Monoclinic NbW2SiGe5 from first principles

NbW2SiGe5 was built from VW2Si6 (C2/m; itself made from WSi2 by substitution) by replacing 83.3% of the Si by Ge in an ordered pattern, then replacing V by Nb.

PBEsol: plane-wave DFT, gave the structure
PET-MAD-S 1.6: machine-learned potential, relaxed for itself

Computing times, on virtual CPUs of a shared Intel Xeon (Granite Rapids) server
Method | k-points | One run
PBEsol | 8×8×7 | 3.5 min on 2 CPUs
r2SCAN+SOC | 8×8×7 | 11 min on 4 CPUs
PET-MAD-S 1.6 | n/a | under 1 s on 1 CPU
One run is the wall time to compute the 9-atom cell from scratch, at fixed geometry with those k-points, plus any analysis of its bands, orbitals and charges, which differs between methods.

The density of states is a broadened average over interpolated bands, and can be 20% or more from the value at the Fermi level itself.

data_NbW2SiGe5
_symmetry_space_group_name_H-M 'Cm'
_symmetry_Int_Tables_number 8
_cell_length_a 12.449
_cell_length_b 4.672
_cell_length_c 4.729
_cell_angle_alpha 90
_cell_angle_beta 101.65
_cell_angle_gamma 90
loop_
_atom_site_label
_atom_site_fract_x
_atom_site_fract_y
_atom_site_fract_z
Ge1 0.4449 0 0.7168
Ge2 0.5552 0 0.2786
Ge3 0.7786 0 0.3847
Ge4 0.8893 0 0.9504
Si1 0.1145 0 0.05
Ge5 0.2196 0 0.6153
Nb1 0.0011 0 0.5008
W1 0.3307 0 0.1663
W2 0.6662 0 0.8372

Property | Method and value
Formation energy (eV/atom) | PBEsol gives −0.202, PET-MAD-S 1.6 gives −0.051
Volume per atom (Å³) | PBEsol gives 14.96, PET-MAD-S 1.6 gives 15.14
Bulk modulus (GPa) | PET-MAD-S 1.6 gives 162
Density of states at E_F (states/eV per atom) | PBEsol gives 0.32

It has no band gap in PBEsol, and the states at the Fermi level are mainly W d and Nb d.

At 0 K, PET-MAD-S 1.6 finds no imaginary vibration in a supercell of 72 atoms.